Monoclinic La4NiPt3Sn2 from first principles

This crystal was built from La2Ni2Sn (Cmmm) by replacing 75% of the Ni by Pt in an ordered pattern.

We optimised the atoms and lattice with plane-wave r2SCAN in VASP, keeping the symmetry. For comparison we relaxed it with PBEsol (VASP) and the machine-learned potential MACE-MPA-0.

Computing times, on virtual CPUs of a shared Intel Xeon server
Method | k-points | One run
r2SCAN (VASP) | 6×6×5 | not given
PBEsol (VASP) | 6×6×5 | not given
MACE-MPA-0 | n/a | under 1 s on 1 CPU
PBEsol+DMFT (w2dynamics) | 6×6×6 | 11 min on 8 CPUs
One run is the wall time to compute the 10-atom cell from scratch, at fixed geometry with those k-points, plus any analysis of its bands, orbitals and charges, which differs between methods. DMFT's k-points and times are for primitive cells, which can have fewer atoms, and one run covers its bands and all the iterations of its loop.

The properties listed below are for a state with no moment on Ni. The density of states is a broadened average over interpolated bands, and can be 20% or more from the value at the Fermi level itself.

Property | r2SCAN | PBEsol | MACE-MPA-0
Formation energy (eV/atom) | −1.038 | −0.940 | −0.960
Volume per atom (Å³) | 24.68 | 23.79 | 24.94
Density of states within 0.4 eV of E_F (states/eV per atom) | 0.62 | 0.65 | n/a

It has no band gap in r2SCAN. PBEsol in the program GPAW has no result, as it didn't converge within the allowed steps. Dynamical mean-field theory (PBEsol+DMFT in w2dynamics; U = 8.5 eV and J = 0.93 eV on Ni d; no 4f states) describes the paramagnet at 600 K. Such results depend on U and J. The paramagnet is a Fermi liquid. It has a mass enhancement of 1.1 and no large unscreened d moment.

At 0 K, MACE-MPA-0 finds it unstable, with imaginary vibration at the zone centre (down to 37i cm⁻¹). Its r2SCAN energy of mixing from La2Ni2Sn and La2Pt2Sn in the Cmmm structure is −9 meV/atom.

The crystal is monoclinic (Cm). Its primitive cell in JSON:
{"lattice_angstrom": [[4.3111, 0.0012, 3.8659], [-4.3111, -0.0012, 3.8659], [2.1534, -7.4039, 0.0]], "species": ["Pt", "Pt", "Pt", "Ni", "Sn", "Sn", "La", "La", "La", "La"], "fractional": [[0.421, 0.079, 0.3843], [0.8846, 0.6154, 0.3901], [0.0959, 0.4041, 0.6185], [0.5927, 0.9073, 0.6268], [0.5042, 0.9958, 0.9891], [0.998, 0.502, 0.0017], [0.0685, 0.9332, 0.7302], [0.5668, 0.4315, 0.7302], [0.4295, 0.5614, 0.2645], [0.9386, 0.0705, 0.2645]]}